Tetragonal HfZrTi2Se8 from first principles

This crystal was modelled from HfZrTi2O8 (P222; itself made from HfO2 by substitution) by replacing O by Se.

PBEsol: plane-wave DFT (VASP), gave the structure
HSE06: hybrid DFT (VASP), at the PBEsol geometry
MACE-MPA-0: machine-learned potential, relaxed for itself

Computing times, on virtual CPUs of a shared server
Method | k-points | One run
PBEsol (VASP) | 4×4×4 | 5.1 min on 1 CPU
r2SCAN (VASP) | 4×4×4 | 4.7 min on 2 CPUs
HSE06 (VASP) | 2×2×2 | 6.9 min on 4 CPUs
MACE-MPA-0 | n/a | under 1 s on 1 CPU
One run is the wall time to compute the 12-atom cell from scratch, at fixed geometry with those k-points, plus any analysis of its bands, orbitals and charges, which differs between methods.

A machine-learned potential finds that this structure, once disturbed, distorts and gains at least 102 meV per atom.

Property | PBEsol | HSE06 | MACE-MPA-0
Band gap (eV) | 0.00 | 0.50 | n/a
Formation energy (eV/atom) | −0.947 | n/a | −0.927
Volume per atom (Å³) | 22.09 | n/a | 23.06
Highest TO phonon at Γ (cm⁻¹) | 291 | n/a | 230

It has no band gap in PBEsol.

At 0 K, PBEsol finds it unstable, with imaginary vibration at the zone centre (down to 61i cm⁻¹).

data_HfZrTi2Se8
_symmetry_space_group_name_H-M 'P422'
_symmetry_Int_Tables_number 89
_cell_length_a 6.501
_cell_length_b 6.501
_cell_length_c 6.272
_cell_angle_alpha 90
_cell_angle_beta 90
_cell_angle_gamma 90
loop_
_atom_site_label
_atom_site_fract_x
_atom_site_fract_y
_atom_site_fract_z
Se1 0.2 0.3026 0.2372
Ti1 0 0.5 0.5
Zr1 0 0 0
Hf1 0.5 0.5 0

Hf has 8 Se at 2.77 Å; Zr has 8 Se at 2.79 Å; Ti has 8 Se at 2.46 to 3.22 Å.